Relaxed structures from a DFT study of O on Si's site in Si (Fd-3m); O relaxed off the site, like an interstitial beside a vacancy

They can include metastable forms, forms that only their symmetry keeps from distorting, and reference structures, such as a clean host or a free molecule. Many lattices were held, and may come from another functional.

A supercell with the defect (1 O and 63 Si atoms, charge -1, net moment 1 μB), relaxed in r2SCAN:
64
Lattice="0 0 10.8796 0 -10.8796 0 10.8796 0 0" pbc="T T T"
Si 3.339 -7.54 0.629
Si 8.9 -1.979 0.629
Si 6.12 -10.199 0.683
Si 8.997 -7.637 0.71
Si 0.68 -4.759 0.683
Si 6.12 -4.759 0.687
Si 3.242 -1.882 0.71
O 0.679 -10.199 1.793
Si 4.744 -8.83 2.025
Si 7.544 -6.184 2.017
Si 2.049 -6.135 2.025
Si 10.19 -3.384 2.025
Si 4.695 -3.335 2.017
Si 7.495 -0.689 2.025
Si 10.403 -9.043 2.174
Si 1.836 -0.476 2.173
Si 3.411 -10.165 3.438
Si 8.828 -10.233 3.438
Si 0.714 -7.468 3.438
Si 6.124 -7.48 3.381
Si 3.399 -4.755 3.381
Si 8.84 -4.764 3.381
Si 0.646 -2.051 3.438
Si 6.115 -2.039 3.381
Si 4.77 -6.109 4.747
Si 7.469 -3.41 4.747
Si 2.07 -8.808 4.816
Si 7.471 -8.836 4.756
Si 10.197 -6.111 4.756
Si 2.042 -3.407 4.756
Si 4.767 -0.682 4.756
Si 10.169 -0.71 4.816
Si 0.68 -10.199 6.129
Si 6.119 -10.199 6.12
Si 8.837 -7.476 6.114
Si 0.68 -4.759 6.12
Si 6.12 -4.759 6.127
Si 3.402 -2.042 6.114
Si 3.43 -7.448 6.157
Si 8.809 -2.07 6.157
Si 4.781 -8.836 7.495
Si 10.192 -8.832 7.476
Si 2.043 -6.097 7.495
Si 7.482 -6.122 7.491
Si 4.757 -3.397 7.491
Si 10.196 -3.421 7.495
Si 2.047 -0.686 7.476
Si 7.458 -0.683 7.495
Si 3.382 -10.172 8.831
Si 8.857 -10.226 8.831
Si 0.707 -7.497 8.831
Si 0.652 -2.022 8.831
Si 6.14 -7.483 8.871
Si 8.844 -4.779 8.871
Si 3.396 -4.739 8.871
Si 6.099 -2.035 8.871
Si 1.939 -8.939 10.189
Si 7.519 -8.863 10.209
Si 10.223 -6.159 10.209
Si 4.746 -6.133 10.218
Si 2.016 -3.359 10.209
Si 7.494 -3.385 10.218
Si 4.72 -0.656 10.209
Si 10.299 -0.579 10.189

A supercell with the defect (1 O and 215 Si atoms, charge -1, net moment 1 μB), relaxed in r2SCAN:
216
Lattice="0 0 16.3194 0 -16.3194 0 16.3194 0 0" pbc="T T T"
Si 3.329 -12.991 0.626
Si 14.35 -1.969 0.626
Si 6.099 -15.635 0.678
Si 11.581 -15.645 0.677
Si 14.462 -13.103 0.692
Si 8.844 -12.924 0.678
Si 11.618 -10.258 0.687
Si 0.685 -10.221 0.677
Si 6.109 -10.211 0.671
Si 3.397 -7.477 0.679
Si 8.841 -7.482 0.682
Si 14.283 -7.484 0.678
Si 0.676 -4.74 0.678
Si 6.066 -4.706 0.689
Si 11.571 -4.75 0.671
Si 8.837 -2.037 0.679
Si 3.222 -1.862 0.702
O 0.681 -15.642 1.79
Si 4.734 -14.268 2.028
Si 10.21 -14.286 2.032
Si 13.026 -11.667 2.017
Si 2.051 -11.585 2.028
Si 7.48 -11.559 2.034
Si 10.225 -8.865 2.029
Si 15.646 -8.851 2.031
Si 4.761 -8.84 2.035
Si 2.033 -6.11 2.032
Si 7.457 -6.097 2.03
Si 12.918 -6.12 2.035
Si 10.2 -3.401 2.035
Si 15.627 -3.374 2.028
Si 4.657 -3.297 2.02
Si 7.469 -0.674 2.032
Si 12.945 -0.692 2.029
Si 15.846 -14.486 2.169
Si 1.834 -0.474 2.178
Si 14.271 -15.672 3.44
Si 3.409 -15.606 3.442
Si 8.84 -15.64 3.39
Si 0.712 -12.912 3.44
Si 6.11 -12.918 3.386
Si 11.582 -12.932 3.388
Si 3.402 -10.21 3.386
Si 8.846 -10.202 3.392
Si 14.292 -10.222 3.387
Si 0.68 -7.481 3.39
Si 6.119 -7.475 3.392
Si 11.562 -7.486 3.392
Si 8.835 -4.759 3.392
Si 14.277 -4.751 3.386
Si 3.389 -4.74 3.388
Si 0.646 -2.049 3.442
Si 6.099 -2.029 3.388
Si 11.569 -2.042 3.387
Si 7.476 -14.277 4.747
Si 10.213 -11.564 4.743
Si 12.924 -8.853 4.743
Si 2.042 -8.843 4.747
Si 4.756 -6.107 4.744
Si 15.637 -6.116 4.747
Si 7.467 -3.397 4.744
Si 10.203 -0.683 4.747
Si 2.066 -14.252 4.816
Si 12.919 -14.284 4.769
Si 4.763 -11.556 4.76
Si 15.644 -11.559 4.769
Si 7.484 -8.836 4.752
Si 10.195 -6.125 4.751
Si 2.036 -3.401 4.77
Si 12.915 -3.404 4.76
Si 4.76 -0.676 4.77
Si 15.612 -0.706 4.816
Si 0.68 -15.64 6.131
Si 6.123 -15.632 6.121
Si 11.557 -15.647 6.12
Si 8.844 -12.921 6.104
Si 14.281 -12.922 6.124
Si 0.688 -10.197 6.121
Si 6.126 -10.195 6.114
Si 11.562 -10.203 6.112
Si 3.399 -7.475 6.105
Si 8.84 -7.48 6.118
Si 14.28 -7.485 6.104
Si 0.673 -4.763 6.121
Si 6.118 -4.758 6.113
Si 11.554 -4.766 6.114
Si 3.398 -2.039 6.124
Si 8.835 -2.04 6.105
Si 3.422 -12.898 6.158
Si 14.258 -2.062 6.158
Si 4.776 -14.274 7.497
Si 10.197 -14.281 7.472
Si 15.639 -14.279 7.487
Si 7.488 -11.558 7.472
Si 12.918 -11.559 7.479
Si 2.045 -11.543 7.496
Si 4.762 -8.831 7.472
Si 10.202 -8.842 7.477
Si 15.641 -8.837 7.473
Si 2.039 -6.121 7.473
Si 7.477 -6.118 7.477
Si 12.918 -6.129 7.472
Si 4.76 -3.4 7.48
Si 10.191 -3.402 7.472
Si 15.634 -3.416 7.497
Si 2.04 -0.68 7.488
Si 7.481 -0.679 7.473
Si 12.903 -0.685 7.496
Si 3.405 -15.638 8.842
Si 8.839 -15.639 8.833
Si 14.275 -15.642 8.842
Si 0.682 -12.915 8.842
Si 6.138 -12.913 8.848
Si 11.556 -12.921 8.834
Si 3.406 -10.182 8.847
Si 8.843 -10.201 8.84
Si 14.281 -10.196 8.835
Si 0.68 -7.48 8.833
Si 6.119 -7.476 8.84
Si 11.56 -7.483 8.84
Si 3.398 -4.763 8.836
Si 8.836 -4.759 8.84
Si 14.273 -4.778 8.847
Si 0.678 -2.045 8.842
Si 6.122 -2.039 8.836
Si 11.542 -2.047 8.847
Si 2.041 -14.277 10.198
Si 7.494 -14.278 10.205
Si 12.912 -14.279 10.197
Si 4.768 -11.551 10.198
Si 10.201 -11.561 10.203
Si 15.638 -11.552 10.197
Si 2.041 -8.824 10.203
Si 7.48 -8.839 10.2
Si 12.921 -8.841 10.203
Si 4.757 -6.117 10.204
Si 10.198 -6.12 10.2
Si 15.638 -6.134 10.205
Si 2.039 -3.405 10.199
Si 7.477 -3.398 10.204
Si 12.911 -3.409 10.198
Si 4.765 -0.68 10.199
Si 10.183 -0.681 10.203
Si 15.637 -0.682 10.198
Si 14.279 -12.919 11.549
Si 0.679 -15.639 11.554
Si 6.126 -15.635 11.555
Si 11.552 -15.644 11.552
Si 3.407 -12.913 11.55
Si 8.85 -12.922 11.573
Si 0.684 -10.193 11.552
Si 6.124 -10.195 11.567
Si 11.564 -10.204 11.564
Si 3.398 -7.469 11.573
Si 8.839 -7.48 11.562
Si 14.281 -7.49 11.573
Si 0.675 -4.766 11.555
Si 6.115 -4.755 11.565
Si 11.555 -4.764 11.567
Si 3.398 -2.039 11.552
Si 8.829 -2.038 11.573
Si 14.273 -2.048 11.55
Si 4.76 -14.279 12.908
Si 10.212 -14.283 12.933
Si 15.634 -14.274 12.905
Si 2.041 -11.557 12.904
Si 7.482 -11.561 12.929
Si 12.926 -11.566 12.923
Si 15.643 -8.852 12.933
Si 4.758 -8.837 12.929
Si 10.201 -8.841 12.921
Si 2.035 -6.106 12.934
Si 7.477 -6.117 12.921
Si 12.921 -6.122 12.929
Si 4.752 -3.392 12.924
Si 10.197 -3.398 12.929
Si 15.639 -3.4 12.908
Si 2.041 -0.682 12.909
Si 7.466 -0.675 12.933
Si 12.916 -0.681 12.904
Si 14.303 -15.672 14.254
Si 3.373 -15.606 14.261
Si 8.84 -15.64 14.287
Si 0.712 -12.944 14.254
Si 6.111 -12.922 14.279
Si 11.59 -12.936 14.296
Si 3.398 -10.209 14.279
Si 8.849 -10.203 14.287
Si 14.296 -10.23 14.296
Si 0.68 -7.48 14.287
Si 6.116 -7.471 14.287
Si 11.563 -7.489 14.287
Si 8.83 -4.757 14.287
Si 14.282 -4.751 14.279
Si 3.383 -4.729 14.298
Si 0.646 -2.013 14.26
Si 6.089 -2.023 14.298
Si 11.569 -2.039 14.279
Si 1.927 -14.383 15.625
Si 7.472 -14.279 15.642
Si 12.97 -14.313 15.634
Si 4.731 -11.588 15.65
Si 10.217 -11.572 15.641
Si 15.672 -11.611 15.634
Si 12.931 -8.857 15.641
Si 2.04 -8.847 15.642
Si 7.477 -8.842 15.64
Si 4.748 -6.102 15.642
Si 10.201 -6.117 15.64
Si 15.639 -6.113 15.642
Si 7.462 -3.388 15.642
Si 12.948 -3.372 15.65
Si 2.007 -3.347 15.638
Si 10.206 -0.68 15.642
Si 4.707 -0.647 15.638
Si 15.743 -0.568 15.625

A supercell with the defect (1 O and 63 Si atoms, charge -1, net moment 1 μB), relaxed in HSE06 with r2SCAN's correction to the forces for the k-mesh:
64
Lattice="0 0 10.8634 0 -10.8634 0 10.8634 0 0" pbc="T T T"
Si 3.33 -7.535 0.616
Si 8.892 -1.973 0.616
Si 6.111 -10.186 0.674
Si 8.987 -7.629 0.702
Si 0.68 -4.754 0.674
Si 6.111 -4.754 0.68
Si 3.236 -1.879 0.701
O 0.681 -10.188 1.79
Si 4.734 -8.816 2.014
Si 7.532 -6.175 2.007
Si 2.045 -6.127 2.014
Si 10.173 -3.377 2.014
Si 4.686 -3.329 2.007
Si 7.484 -0.688 2.014
Si 10.389 -9.032 2.166
Si 1.833 -0.476 2.168
Si 3.409 -10.151 3.427
Si 8.815 -10.221 3.426
Si 0.714 -7.458 3.426
Si 6.115 -7.471 3.367
Si 3.395 -4.751 3.367
Si 8.828 -4.758 3.367
Si 0.644 -2.052 3.427
Si 6.108 -2.038 3.367
Si 7.458 -8.823 4.743
Si 4.762 -6.1 4.734
Si 10.18 -6.101 4.743
Si 2.039 -3.404 4.744
Si 7.457 -3.405 4.734
Si 4.761 -0.682 4.744
Si 2.067 -8.794 4.804
Si 10.152 -0.71 4.804
Si 0.68 -10.186 6.111
Si 6.111 -10.185 6.105
Si 8.823 -7.467 6.096
Si 3.427 -7.438 6.141
Si 0.679 -4.754 6.105
Si 6.111 -4.754 6.111
Si 8.795 -2.07 6.141
Si 3.399 -2.042 6.096
Si 4.773 -8.821 7.48
Si 10.175 -8.818 7.458
Si 2.04 -6.088 7.48
Si 7.469 -6.112 7.474
Si 4.749 -3.392 7.474
Si 10.179 -3.416 7.48
Si 2.043 -0.686 7.459
Si 7.445 -0.682 7.48
Si 3.376 -10.157 8.81
Si 8.846 -10.213 8.809
Si 0.707 -7.489 8.809
Si 0.651 -2.019 8.81
Si 6.132 -7.473 8.851
Si 8.831 -4.775 8.851
Si 3.392 -4.733 8.851
Si 6.09 -2.035 8.851
Si 1.921 -8.939 10.173
Si 7.508 -8.85 10.188
Si 10.208 -6.151 10.188
Si 4.736 -6.125 10.198
Si 2.01 -3.353 10.187
Si 7.482 -3.379 10.198
Si 4.71 -0.653 10.187
Si 10.296 -0.564 10.173

A supercell with the defect (1 O and 63 Si atoms, charge -1, net moment 1 μB), relaxed in PBEsol with r2SCAN's correction to the forces for the k-mesh:
64
Lattice="0 0 10.8716 0 -10.8716 0 10.8716 0 0" pbc="T T T"
Si 3.316 -7.557 0.614
Si 8.916 -1.957 0.614
Si 6.116 -10.193 0.674
Si 8.996 -7.637 0.704
Si 0.68 -4.757 0.674
Si 6.116 -4.757 0.68
Si 3.237 -1.878 0.704
O 0.68 -10.193 1.75
Si 4.736 -8.823 2.013
Si 7.541 -6.182 2.006
Si 2.047 -6.134 2.013
Si 10.182 -3.377 2.013
Si 4.688 -3.329 2.006
Si 7.493 -0.688 2.013
Si 10.39 -9.031 2.165
Si 1.839 -0.48 2.165
Si 3.412 -10.159 3.428
Si 8.82 -10.227 3.428
Si 0.714 -7.461 3.428
Si 6.117 -7.475 3.366
Si 3.398 -4.756 3.366
Si 8.834 -4.759 3.366
Si 0.646 -2.053 3.428
Si 6.115 -2.039 3.366
Si 7.461 -8.827 4.747
Si 4.766 -6.104 4.736
Si 10.186 -6.102 4.747
Si 2.043 -3.409 4.747
Si 7.463 -3.407 4.736
Si 4.768 -0.684 4.747
Si 2.069 -8.801 4.808
Si 10.16 -0.71 4.808
Si 0.68 -10.193 6.116
Si 6.116 -10.193 6.114
Si 8.827 -7.469 6.1
Si 3.431 -7.443 6.147
Si 0.68 -4.757 6.114
Si 6.116 -4.757 6.114
Si 8.802 -2.072 6.147
Si 3.405 -2.046 6.1
Si 4.775 -8.827 7.49
Si 10.181 -8.822 7.46
Si 2.042 -6.095 7.49
Si 7.474 -6.115 7.481
Si 4.755 -3.396 7.481
Si 10.186 -3.416 7.49
Si 2.047 -0.688 7.46
Si 7.454 -0.683 7.49
Si 3.371 -10.165 8.819
Si 8.861 -10.221 8.819
Si 0.708 -7.502 8.819
Si 0.652 -2.012 8.819
Si 6.136 -7.479 8.861
Si 8.838 -4.777 8.861
Si 3.395 -4.737 8.861
Si 6.096 -2.036 8.861
Si 1.886 -8.984 10.197
Si 7.516 -8.857 10.195
Si 10.216 -6.157 10.195
Si 4.733 -6.137 10.209
Si 2.013 -3.354 10.195
Si 7.495 -3.374 10.209
Si 4.713 -0.654 10.195
Si 10.343 -0.527 10.197
